Relaxed structures: Na3LiO2

In Na3LiO2, every Na atom was replaced by K, Cu, Rb or Ag. Each began in the structure of Na3LiO2, and the atoms and the lattice relaxed within its symmetry.

Na3LiO2 (Pn-3m), unstable to distortion according to a learned potential, relaxed in r2SCAN (VASP):
{"group": "Pn-3m", "origin": 2, "cell": {"a": 5.328}, "sites": [["Li", "2a", 0.25, 0.25, 0.25], ["Na", "6d", 0.25, 0.25, 0.75], ["O", "4b", 0, 0, 0]]}

LiCu3O2 (Pn-3m), unstable to distortion according to a learned potential, relaxed in PBEsol (VASP):
{"group": "Pn-3m", "origin": 2, "cell": {"a": 4.996}, "sites": [["Cu", "6d", 0.25, 0.25, 0.75], ["Li", "2a", 0.25, 0.25, 0.25], ["O", "4b", 0, 0, 0]]}

Rb3LiO2 (Pn-3m), unstable to distortion according to a learned potential, relaxed in PBEsol (VASP):
{"group": "Pn-3m", "origin": 2, "cell": {"a": 6.441}, "sites": [["Li", "2a", 0.25, 0.25, 0.25], ["O", "4b", 0, 0, 0], ["Rb", "6d", 0.25, 0.25, 0.75]]}

LiAg3O2 (Pn-3m), unstable to distortion according to a learned potential, relaxed in PBEsol (VASP):
{"group": "Pn-3m", "origin": 2, "cell": {"a": 5.53}, "sites": [["Ag", "6d", 0.25, 0.25, 0.75], ["Li", "2a", 0.25, 0.25, 0.25], ["O", "4b", 0, 0, 0]]}

LiAg3O2 (Pn-3m), held on the lattice of Na3LiO2, relaxed in r2SCAN (VASP):
{"group": "Pn-3m", "origin": 2, "cell": {"a": 5.328}, "sites": [["Ag", "6d", 0.25, 0.25, 0.75], ["Li", "2a", 0.25, 0.25, 0.25], ["O", "4b", 0, 0, 0]]}

LiAg3O2 (Pn-3m), held on the lattice of Na3LiO2, relaxed in PBEsol (VASP):
{"group": "Pn-3m", "origin": 2, "cell": {"a": 5.36}, "sites": [["Ag", "6d", 0.25, 0.25, 0.75], ["Li", "2a", 0.25, 0.25, 0.25], ["O", "4b", 0, 0, 0]]}
